Trigonal ZnCd5SeSTe4 from first principles

ZnCd5SeSTe4 was modelled from MgCd5S2Te4 (P3m1; itself made from CdTe by substitution) by replacing Mg by Zn, then making a 1 + 1 superlattice of S and Se (0001) planes (on the ordered crystal's own axes).

We optimised the atoms and lattice with plane-wave r2SCAN in VASP, keeping the symmetry. We then ran the hybrid HSE06 (VASP) on the result. For comparison we relaxed it with PBEsol (VASP).

Computing times, on virtual CPUs of a shared Intel Xeon server
Method | k-points | One run
r2SCAN (VASP) | 7×7×1 | not given
r2SCAN (GPAW) | 7×7×1 | 8.8 min on 6 CPUs
PBEsol (VASP) | 7×7×1 | not given
MS2 (GPAW) | 7×7×1 | 9.2 min on 6 CPUs
SCAN+rVV10 (VASP) | 7×7×1 | not given
CAM-B3LYP (VASP) | 4×4×1 | not given
HSE06 (VASP) | 4×4×1 | not given
One run is the wall time to compute the 12-atom cell from scratch, at fixed geometry with those k-points, plus any analysis of its bands, orbitals and charges, which differs between methods.

Spin-orbit coupling is left out of the properties listed below, though the crystal holds Te. The formation energy's elemental references include the S8 molecule.

Method | Band gap (eV) | Formation energy (eV/atom) | Volume per atom (Å³) | Harmonic-mean electron mass (m_e)
r2SCAN | 0.72 | −0.604 | 31.33 | 0.110
HSE06 | 1.14 | n/a | n/a | n/a
PBEsol | 0.23 | −0.423 | 30.49 | n/a

In r2SCAN the gap is direct; the valence edge is mainly Te p. CAM-B3LYP typically makes a semiconductor's gap 2.5 eV too wide. The hybrid CAM-B3LYP in the program VASP disagrees on the band gap, giving 3.55 eV.

At 0 K, the machine-learned potential PET-OMat-S+D3(BJ) finds no imaginary vibration in a supercell of 48 atoms.

The crystal is trigonal (P3m1). Its primitive cell in POSCAR format:
ZnCd5SeSTe4
1.0
4.4483 0 0
-2.2242 3.8524 0
0 0 21.9393
Zn Se S Cd Te
1 1 1 5 4
Direct
0.3333 0.6667 0.3382
0.3333 0.6667 0.4506
0.6667 0.3333 0.9618
0.3333 0.6667 0.9921
0.6667 0.3333 0.1714
0.6667 0.3333 0.4879
0.3333 0.6667 0.6672
0.6667 0.3333 0.8459
0.3333 0.6667 0.1214
0.6667 0.3333 0.3004
0.6667 0.3333 0.6172
0.3333 0.6667 0.7958